Relaxed structures: Sr2PtAuN

One point defect at a time was put into Sr2PtAuN: N vacancy; Sr vacancy; Au vacancy. The perfect cell has 30 atoms. Its lattice was held, and the atoms relaxed.

Sr2PtAuN (P4/mmm), relaxed in PBEsol (VASP):
{"group": "P4/mmm", "cell": {"a": 5.333, "c": 3.812}, "sites": [["Au", "1c", 0.5, 0.5, 0], ["N", "1b", 0, 0, 0.5], ["Pt", "1a", 0, 0, 0], ["Sr", "2e", 0, 0.5, 0.5]]}

A neutral N vacancy in Sr2PtAuN (P4/mmm), 30-atom cell, relaxed in r2SCAN (VASP):
{"group": "I4/mmm", "cell": {"a": 7.62, "c": 23.087}, "sites": [["Au", "4d", 0, 0.5, 0.25], ["Au", "8g", 0, 0.5, 0.0828], ["N", "2b", 0, 0, 0.5], ["N", "4e", 0, 0, 0.1609], ["N", "4e", 0, 0, 0.3331], ["Pt", "4e", 0, 0, 0.0716], ["Pt", "4e", 0, 0, 0.2484], ["Pt", "4e", 0, 0, 0.4167], ["Sr", "8h", 0.2474, 0.2474, 0], ["Sr", "16m", 0.2466, 0.2466, 0.1658]]}

A neutral N vacancy in Sr2PtAuN (P4/mmm), 30-atom cell, relaxed in PBEsol (VASP):
{"group": "I4/mmm", "cell": {"a": 7.543, "c": 22.869}, "sites": [["Au", "4d", 0, 0.5, 0.25], ["Au", "8g", 0, 0.5, 0.0826], ["N", "2b", 0, 0, 0.5], ["N", "4e", 0, 0, 0.1609], ["N", "4e", 0, 0, 0.3328], ["Pt", "4e", 0, 0, 0.0717], ["Pt", "4e", 0, 0, 0.248], ["Pt", "4e", 0, 0, 0.4165], ["Sr", "8h", 0.2474, 0.2474, 0], ["Sr", "16m", 0.247, 0.247, 0.1656]]}

A neutral Sr vacancy in Sr2PtAuN (P4/mmm), 30-atom cell, relaxed in r2SCAN (VASP):
{"group": "Fmmm", "cell": {"a": 10.776, "b": 10.776, "c": 23.087}, "sites": [["Au", "8c", 0, 0.25, 0.25], ["Au", "16m", 0, 0.238, 0.4144], ["N", "8g", 0.2457, 0, 0.5], ["N", "16n", 0.2495, 0, 0.334], ["Pt", "8d", 0.25, 0, 0.25], ["Pt", "16n", 0.2437, 0, 0.4177], ["Sr", "4b", 0, 0, 0.5], ["Sr", "8e", 0.25, 0.25, 0], ["Sr", "8i", 0, 0, 0.1561], ["Sr", "8i", 0, 0, 0.3307], ["Sr", "16j", 0.25, 0.25, 0.1672]]}

A neutral Sr vacancy in Sr2PtAuN (P4/mmm), 30-atom cell, relaxed in PBEsol (VASP):
{"group": "Fmmm", "cell": {"a": 10.667, "b": 10.667, "c": 22.869}, "sites": [["Au", "8c", 0, 0.25, 0.25], ["Au", "16m", 0, 0.2365, 0.414], ["N", "8g", 0.2465, 0, 0.5], ["N", "16n", 0.2494, 0, 0.3339], ["Pt", "8d", 0.25, 0, 0.25], ["Pt", "16n", 0.2438, 0, 0.4176], ["Sr", "4b", 0, 0, 0.5], ["Sr", "8e", 0.25, 0.25, 0], ["Sr", "8i", 0, 0, 0.1566], ["Sr", "8i", 0, 0, 0.3306], ["Sr", "16j", 0.25, 0.25, 0.1672]]}

A neutral Au vacancy in Sr2PtAuN (P4/mmm), 30-atom cell, relaxed in r2SCAN (VASP):
{"group": "I4/mmm", "cell": {"a": 7.62, "c": 23.087}, "sites": [["Au", "2b", 0, 0, 0.5], ["Au", "4e", 0, 0, 0.1653], ["Au", "4e", 0, 0, 0.3337], ["N", "4d", 0, 0.5, 0.25], ["N", "8g", 0, 0.5, 0.0833], ["Pt", "4c", 0, 0.5, 0], ["Pt", "8g", 0, 0.5, 0.1667], ["Sr", "8f", 0.25, 0.25, 0.25], ["Sr", "16m", 0.2487, 0.2487, 0.4163]]}

A neutral Au vacancy in Sr2PtAuN (P4/mmm), 30-atom cell, relaxed in PBEsol (VASP):
{"group": "I4/mmm", "cell": {"a": 7.543, "c": 22.869}, "sites": [["Au", "2b", 0, 0, 0.5], ["Au", "4e", 0, 0, 0.1661], ["Au", "4e", 0, 0, 0.3339], ["N", "4d", 0, 0.5, 0.25], ["N", "8g", 0, 0.5, 0.0833], ["Pt", "4c", 0, 0.5, 0], ["Pt", "8g", 0, 0.5, 0.1667], ["Sr", "8f", 0.25, 0.25, 0.25], ["Sr", "16m", 0.2482, 0.2482, 0.4161]]}
